Relaxed structures: Ti6C3O2

Films of Ti6C3O2 with (110) faces were cut to different thicknesses. Each has the bulk's composition, and bare surfaces. Indices refer to the conventional cell of the ordered crystal (C2/m). The in-plane lattice was held at the bulk's, and all atoms relaxed.

The (110) surface of Ti6C3O2 (C2/m), 4.3 Å film, relaxed in r2SCAN (VASP):
11
Lattice="5.2539 -0.0013 0 -0.8803 5.1933 0 0 0 16.5776" pbc="T T F"
Ti 1.791 1.938 6.648
C 0.952 0.136 6.841
Ti 4.49 3.471 7.253
O 3.427 1.494 7.648
Ti 1.735 4.742 8.018
C 0.878 2.812 8.289
Ti 0.022 0.882 8.559
O 3.583 4.128 8.93
Ti 2.52 2.151 9.324
C 1.685 0.294 9.737
Ti -0.034 3.686 9.929

The (110) surface of Ti6C3O2 (C2/m), 4.3 Å film, relaxed in PBEsol (VASP):
11
Lattice="5.2145 0 0 -0.8724 5.1468 0 0 0 16.5776" pbc="T T F"
Ti 1.761 1.91 6.646
C 0.936 0.123 6.847
Ti 4.447 3.415 7.3
O 3.411 1.484 7.604
Ti 1.726 4.714 8.032
C 0.872 2.787 8.289
Ti 0.018 0.86 8.546
O 3.548 4.09 8.974
Ti 2.512 2.159 9.278
C 1.681 0.304 9.73
Ti -0.016 3.664 9.931

The (110) surface of Ti6C3O2 (C2/m), 8.7 Å film, relaxed in r2SCAN (VASP):
22
Lattice="5.2539 -0.0013 0 -0.8803 5.1933 0 0 0 20.9044" pbc="T T F"
Ti 1.808 1.93 6.626
C 0.931 0.132 6.818
Ti 4.43 3.474 7.321
O 3.457 1.49 7.558
Ti 1.707 4.757 7.944
C 0.86 2.803 8.23
Ti 0.013 0.882 8.514
O 3.517 4.147 8.994
Ti 2.496 2.213 9.353
C 1.739 0.281 9.707
Ti 0.065 3.603 10.045
Ti 2.569 4.833 10.859
C 1.776 2.962 11.198
Ti 1.019 1.029 11.551
O 4.371 4.287 11.911
Ti 3.501 2.36 12.39
C 2.655 0.439 12.674
Ti 0.928 3.678 12.961
O 0.058 1.752 13.346
Ti 3.459 4.96 13.583
C 2.584 3.11 14.087
Ti 1.707 1.312 14.278

The (110) surface of Ti6C3O2 (C2/m), 8.7 Å film, relaxed in PBEsol (VASP):
22
Lattice="5.2145 0 0 -0.8724 5.1468 0 0 0 20.9044" pbc="T T F"
Ti 1.772 1.9 6.643
C 0.92 0.118 6.836
Ti 4.394 3.416 7.368
O 3.429 1.478 7.545
Ti 1.698 4.728 7.981
C 0.856 2.779 8.255
Ti 0.003 0.866 8.53
O 3.488 4.111 9.009
Ti 2.486 2.2 9.355
C 1.723 0.283 9.718
Ti 0.055 3.575 10.059
Ti 2.562 4.786 10.845
C 1.766 2.932 11.186
Ti 1.004 1.015 11.55
O 4.343 4.249 11.895
Ti 3.486 2.349 12.374
C 2.634 0.435 12.649
Ti 0.919 3.633 12.923
O 0.06 1.736 13.359
Ti 3.437 4.945 13.536
C 2.569 3.096 14.068
Ti 1.718 1.314 14.261

The (110) surface of Ti6C3O2 (C2/m), 13.0 Å film, relaxed in r2SCAN (VASP):
33
Lattice="5.2539 -0.0013 0 -0.8803 5.1933 0 0 0 25.2313" pbc="T T F"
Ti 1.806 1.923 6.605
C 0.932 0.132 6.791
Ti 4.426 3.476 7.309
O 3.455 1.489 7.534
Ti 1.699 4.756 7.922
C 0.855 2.801 8.206
Ti 0.009 0.884 8.495
O 3.517 4.148 8.966
Ti 2.497 2.212 9.337
C 1.743 0.281 9.699
Ti 0.063 3.604 10.033
Ti 2.586 4.816 10.817
C 1.762 2.948 11.169
Ti 0.997 1.018 11.541
O 4.386 4.291 11.879
Ti 3.47 2.384 12.324
C 2.637 0.43 12.616
Ti 0.923 3.67 12.907
O 0.007 1.763 13.352
Ti 3.396 5.036 13.691
C 2.631 3.106 14.062
Ti 1.808 1.238 14.415
Ti 4.33 2.45 15.198
C 3.53 0.58 15.532
Ti 1.896 3.842 15.894
O 0.876 1.906 16.265
Ti -0.87 5.172 16.736
C 3.538 3.253 17.025
Ti 2.694 1.298 17.309
O 0.939 4.565 17.697
Ti -0.033 2.578 17.922
C 4.341 0.729 18.44
Ti 2.587 4.131 18.626

The (110) surface of Ti6C3O2 (C2/m), 13.0 Å film, relaxed in PBEsol (VASP):
33
Lattice="5.2145 0 0 -0.8724 5.1468 0 0 0 25.2313" pbc="T T F"
Ti 1.772 1.897 6.64
C 0.921 0.121 6.831
Ti 4.394 3.42 7.372
O 3.429 1.479 7.542
Ti 1.693 4.73 7.978
C 0.854 2.778 8.249
Ti 0.002 0.869 8.533
O 3.49 4.112 8.999
Ti 2.488 2.2 9.355
C 1.729 0.285 9.726
Ti 0.056 3.579 10.061
Ti 2.575 4.771 10.827
C 1.751 2.921 11.177
Ti 0.987 1.007 11.554
O 4.354 4.253 11.886
Ti 3.451 2.369 12.33
C 2.617 0.427 12.616
Ti 0.91 3.633 12.901
O 0.008 1.748 13.346
Ti 3.375 4.995 13.677
C 2.611 3.08 14.054
Ti 1.787 1.23 14.404
Ti 4.306 2.422 15.17
C 3.505 0.57 15.505
Ti 1.874 3.802 15.876
O 0.871 1.89 16.232
Ti -0.855 5.132 16.699
C 3.508 3.224 16.982
Ti 2.668 1.271 17.254
O 0.933 4.522 17.689
Ti -0.033 2.582 17.86
C 4.313 0.733 18.4
Ti 2.59 4.104 18.591
